Relaxed structures: HfTiO4

Biaxial strain was applied to HfTiO4 in the (010) plane. Positive strain is tensile. Indices refer to the conventional cell of the ordered crystal (C2/m). On the tetragonal axes of the simpler crystal in which Ti and Hf aren't told apart, (010) is of the type {100}. The atoms and the rest of the lattice relaxed, so that the only stress is the imposed one.

HfTiO4 (C2/m), +1% biaxial strain in the (010) plane, relaxed in PBE:
{"group": "C2/m", "cell": {"a": 11.098, "b": 3.926, "c": 7.8, "beta": 110.43}, "sites": [["Hf", "4i", 0.1218, 0, 0.4299], ["O", "4i", 0.0801, 0, 0.6766], ["O", "4i", 0.0807, 0, 0.1516], ["O", "4i", 0.1715, 0.5, 0.4639], ["O", "4i", 0.1772, 0.5, 0.9622], ["Ti", "4i", 0.1331, 0, 0.9459]]}

HfTiO4 (C2/m), +2% biaxial strain in the (010) plane, relaxed in PBE:
{"group": "C2/m", "cell": {"a": 11.208, "b": 3.891, "c": 7.877, "beta": 110.43}, "sites": [["Hf", "4i", 0.1204, 0, 0.429], ["O", "4i", 0.079, 0, 0.1512], ["O", "4i", 0.0791, 0, 0.676], ["O", "4i", 0.1728, 0.5, 0.4654], ["O", "4i", 0.1778, 0.5, 0.9632], ["Ti", "4i", 0.131, 0, 0.9452]]}

HfTiO4 (C2/m), +3% biaxial strain in the (010) plane, relaxed in PBE (doubtful):
{"group": "C2/m", "cell": {"a": 11.318, "b": 3.855, "c": 7.955, "beta": 110.43}, "sites": [["Hf", "4i", 0.119, 0, 0.4281], ["O", "4i", 0.0767, 0, 0.1508], ["O", "4i", 0.0781, 0, 0.6753], ["O", "4i", 0.1739, 0.5, 0.4676], ["O", "4i", 0.1779, 0.5, 0.9642], ["Ti", "4i", 0.1284, 0, 0.9438]]}

HfTiO4 (C2/m), +3% biaxial strain in the (010) plane, other dimensions held, relaxed in PBE:
{"group": "C2/m", "cell": {"a": 11.318, "b": 3.958, "c": 7.955, "beta": 110.43}, "sites": [["Hf", "4i", 0.1211, 0, 0.4295], ["O", "4i", 0.0769, 0, 0.6758], ["O", "4i", 0.0839, 0, 0.151], ["O", "4i", 0.1726, 0.5, 0.4614], ["O", "4i", 0.1798, 0.5, 0.9627], ["Ti", "4i", 0.1344, 0, 0.9488]]}
